Computed properties of NbSi7C8 (P3m1)

This crystal was derived from SnSi7C8 (P3m1; itself made from SiC by substitution) by replacing Sn by Nb.

PBE: plane-wave DFT (VASP), gave the structure
PET-OMAD-S: machine-learned potential, relaxed for itself

Computing times, on virtual CPUs of a shared server
Method | k-points | One run
PBE (VASP) | 11×11×2 | 4.7 min on 1 CPU
PET-OMAD-S | n/a | under 1 s on 1 CPU
One run is the wall time to compute the 16-atom cell from scratch, at fixed geometry with those k-points, plus any analysis of its bands, orbitals and charges, which differs between methods.

The density of states is a broadened average over interpolated bands, and can be 20% or more from the value at the Fermi level itself. The formation energy's elemental references include diamond-cubic C.

The crystal is trigonal (P3m1). Its primitive cell in POSCAR format:
NbSi7C8
1.0
0 2.7014 1.5596
0 -2.7014 1.5596
20.8063 0 0
C Si Nb
8 7 1
Direct
0.6667 0.3333 0.3699
0.3333 0.6667 0.1269
0 0 0.2488
0 0 0.0058
0.6667 0.3333 0.884
0.3333 0.6667 0.6126
0 0 0.7635
0 0 0.4916
0.6667 0.3333 0.4618
0.3333 0.6667 0.2188
0 0 0.3404
0 0 0.0974
0.6667 0.3333 0.9758
0 0 0.8543
0 0 0.5838
0.3333 0.6667 0.7166

Property | PBE | PET-OMAD-S
Formation energy (eV/atom) | −0.165 | −0.163
Volume per atom (Å³) | 10.96 | 10.80
Density of states within 0.4 eV of E_F (states/eV per atom) | 0.13 | n/a

It has no band gap in PBE, and the states at the Fermi level are mainly Nb d.

At 0 K, PET-OMAD-S finds it unstable against strain.